Relaxed structures: Cu2GeS3

In Cu2GeS3, every Cu atom was replaced by Li or Au. Each began in the structure of Cu2GeS3, and the atoms and the lattice relaxed within its symmetry.

Cu2GeS3 (Imm2), relaxed in PBEsol (GPAW):
{"group": "Imm2", "cell": {"a": 3.757, "b": 11.065, "c": 5.231}, "sites": [["Cu", "4d", 0, 0.3333, 0.0011], ["Ge", "2a", 0, 0, 0.9712], ["S", "2b", 0, 0.5, 0.7443], ["S", "4d", 0, 0.1696, 0.7402]]}

Cu2GeS3 (Imm2), relaxed in MS-PBEl (VASP):
{"group": "Imm2", "cell": {"a": 3.771, "b": 11.135, "c": 5.311}, "sites": [["Cu", "4d", 0, 0.3338, 0.0014], ["Ge", "2a", 0, 0, 0.9683], ["S", "2b", 0, 0.5, 0.7397], ["S", "4d", 0, 0.1679, 0.7437]]}

Li2GeS3 (Imm2), relaxed in PBEsol (GPAW):
{"group": "Imm2", "cell": {"a": 3.686, "b": 11.512, "c": 5.684}, "sites": [["Ge", "2a", 0, 0, 0.0383], ["Li", "4d", 0, 0.3339, 0.0014], ["S", "2b", 0, 0.5, 0.2839], ["S", "4d", 0, 0.1606, 0.2384]]}

Li2GeS3 (Imm2), relaxed in MS-PBEl (VASP):
{"group": "Imm2", "cell": {"a": 3.73, "b": 11.597, "c": 5.745}, "sites": [["Ge", "2a", 0, 0, 0.0401], ["Li", "4d", 0, 0.334, 0.999], ["S", "2b", 0, 0.5, 0.2893], ["S", "4d", 0, 0.1589, 0.2372]]}

Au2GeS3 (Imm2), unstable to distortion according to a learned potential, relaxed in PBEsol (GPAW):
{"group": "Imm2", "cell": {"a": 4.044, "b": 11.458, "c": 5.603}, "sites": [["Au", "4d", 0, 0.3426, 0.0152], ["Ge", "2a", 0, 0, 0.9701], ["S", "2b", 0, 0.5, 0.6987], ["S", "4d", 0, 0.1643, 0.7495]]}

Au2GeS3 (Imm2), unstable to distortion according to a learned potential, relaxed in MS-PBEl (VASP) (doubtful: it relaxed to a cell whose proportions differ from the given one's by over 8%):
{"group": "Imm2", "cell": {"a": 3.939, "b": 11.834, "c": 6.169}, "sites": [["Au", "4d", 0, 0.2867, 0.9566], ["Ge", "2a", 0, 0, 0.0416], ["S", "2b", 0, 0.5, 0.3436], ["S", "4d", 0, 0.1606, 0.2517]]}
